Relaxed structures: NbOsO4

A uniaxial stress strained NbOsO4 along [100]. Positive strain is tensile. Indices refer to the conventional cell of the ordered crystal (Cmmm). On the tetragonal axes of the simpler crystal in which Nb and Os aren't told apart, [100] is of the type <110>. The atoms and the rest of the lattice relaxed, so that the only stress is the imposed one.

NbOsO4 (Cmmm), unstable to distortion according to a learned potential, relaxed in r2SCAN (doubtful):
{"group": "Cmmm", "cell": {"a": 6.828, "b": 6.867, "c": 2.886}, "sites": [["Nb", "2a", 0, 0, 0], ["O", "4h", 0.2064, 0, 0.5], ["O", "4i", 0, 0.2927, 0], ["Os", "2c", 0, 0.5, 0.5]]}

NbOsO4 (Cmmm), unstable to distortion according to a learned potential, relaxed in PBE:
{"group": "Cmmm", "cell": {"a": 6.913, "b": 6.966, "c": 2.852}, "sites": [["Nb", "2a", 0, 0, 0], ["O", "4h", 0.2108, 0, 0.5], ["O", "4i", 0, 0.2914, 0], ["Os", "2c", 0, 0.5, 0.5]]}

NbOsO4 (Cmmm), -1% uniaxial strain along [100], relaxed in r2SCAN (doubtful):
{"group": "Cmmm", "cell": {"a": 6.76, "b": 6.843, "c": 2.918}, "sites": [["Nb", "2a", 0, 0, 0], ["O", "4h", 0.2042, 0, 0.5], ["O", "4i", 0, 0.2935, 0], ["Os", "2c", 0, 0.5, 0.5]]}

NbOsO4 (Cmmm), -1% uniaxial strain along [100], relaxed in PBE:
{"group": "Cmmm", "cell": {"a": 6.844, "b": 6.948, "c": 2.878}, "sites": [["Nb", "2a", 0, 0, 0], ["O", "4h", 0.2092, 0, 0.5], ["O", "4i", 0, 0.2922, 0], ["Os", "2c", 0, 0.5, 0.5]]}

NbOsO4 (Cmmm), +1% uniaxial strain along [100], relaxed in r2SCAN (doubtful):
{"group": "Cmmm", "cell": {"a": 6.89, "b": 6.896, "c": 2.856}, "sites": [["Nb", "2a", 0, 0, 0], ["O", "4g", 0.2082, 0.5, 0], ["O", "4j", 0, 0.2084, 0.5], ["Os", "2c", 0, 0.5, 0.5]]}

NbOsO4 (Cmmm), +1% uniaxial strain along [100], relaxed in PBE:
{"group": "Cmmm", "cell": {"a": 6.98, "b": 6.982, "c": 2.831}, "sites": [["Nb", "2a", 0, 0, 0], ["O", "4g", 0.2091, 0.5, 0], ["O", "4j", 0, 0.2122, 0.5], ["Os", "2c", 0, 0.5, 0.5]]}

NbOsO4 (Cmmm), +2% uniaxial strain along [100], relaxed in r2SCAN (doubtful):
{"group": "Cmmm", "cell": {"a": 6.909, "b": 6.964, "c": 2.83}, "sites": [["Nb", "2a", 0, 0, 0], ["O", "4g", 0.2089, 0.5, 0], ["O", "4j", 0, 0.2101, 0.5], ["Os", "2c", 0, 0.5, 0.5]]}

NbOsO4 (Cmmm), +2% uniaxial strain along [100], relaxed in PBE:
{"group": "Cmmm", "cell": {"a": 6.987, "b": 7.051, "c": 2.816}, "sites": [["Nb", "2a", 0, 0, 0], ["O", "4g", 0.2095, 0.5, 0], ["O", "4j", 0, 0.2128, 0.5], ["Os", "2c", 0, 0.5, 0.5]]}

NbOsO4 (Cmmm), +2% uniaxial strain along [100], other dimensions held, relaxed in r2SCAN (doubtful):
{"group": "Cmmm", "cell": {"a": 6.867, "b": 6.964, "c": 2.886}, "sites": [["Nb", "2a", 0, 0, 0], ["O", "4g", 0.2072, 0.5, 0], ["O", "4j", 0, 0.2065, 0.5], ["Os", "2c", 0, 0.5, 0.5]]}

NbOsO4 (Cmmm), +2% uniaxial strain along [100], other dimensions held, relaxed in PBE:
{"group": "Cmmm", "cell": {"a": 6.966, "b": 7.051, "c": 2.852}, "sites": [["Nb", "2a", 0, 0, 0], ["O", "4g", 0.2085, 0.5, 0], ["O", "4j", 0, 0.2111, 0.5], ["Os", "2c", 0, 0.5, 0.5]]}
